Relaxed structures: Ga2AlP3

The Al and Ga atoms of Ga2AlP3 were arranged in different patterns on the sites that they share. All patterns used one cell of 12 atoms with 6 of these sites, and the atoms and the lattice relaxed.

Ga2AlP3 (Cm), Cm order with 39% unlike pairs, relaxed in LDA (Quantum ESPRESSO):
{"group": "Cm", "cell": {"a": 12.675, "b": 3.823, "c": 10.806, "beta": 115.23}, "sites": [["Al", "2a", 0.1667, 0.5, 0.8337], ["Al", "2a", 0.3336, 0, 0.6665], ["Ga", "2a", 0.0003, 0, 0.0013], ["Ga", "2a", 0.1664, 0.5, 0.3328], ["Ga", "2a", 0.3334, 0, 0.1672], ["Ga", "2a", 0.4998, 0.5, 0.4987], ["P", "2a", 0.0002, 0.5, 0.6239], ["P", "2a", 0.1664, 0, 0.4575], ["P", "2a", 0.1665, 0, 0.9592], ["P", "2a", 0.333, 0.5, 0.2915], ["P", "2a", 0.334, 0.5, 0.7924], ["P", "2a", 0.4998, 0, 0.1254]]}

Ga2AlP3 (Imm2), relaxed in LDA (Quantum ESPRESSO):
{"group": "Imm2", "cell": {"a": 3.824, "b": 11.469, "c": 5.404}, "sites": [["Al", "2a", 0, 0, 0.0003], ["Ga", "4d", 0, 0.3329, 0.001], ["P", "2b", 0, 0.5, 0.2494], ["P", "4d", 0, 0.167, 0.2516]]}

Ga2AlP3 (Cm), Cm order with 44% unlike pairs, relaxed in LDA (Quantum ESPRESSO):
{"group": "Cm", "cell": {"a": 12.679, "b": 3.824, "c": 10.809, "beta": 115.23}, "sites": [["Al", "2a", 0.0003, 0, 0.0003], ["Al", "2a", 0.3335, 0, 0.6661], ["Ga", "2a", 0.0004, 0, 0.4992], ["Ga", "2a", 0.1669, 0.5, 0.8329], ["Ga", "2a", 0.1669, 0.5, 0.3331], ["Ga", "2a", 0.3336, 0, 0.1669], ["P", "2a", 0.0004, 0.5, 0.1256], ["P", "2a", 0.0006, 0.5, 0.6242], ["P", "2a", 0.1667, 0, 0.4574], ["P", "2a", 0.1672, 0, 0.9581], ["P", "2a", 0.3333, 0.5, 0.2915], ["P", "2a", 0.3335, 0.5, 0.7914]]}
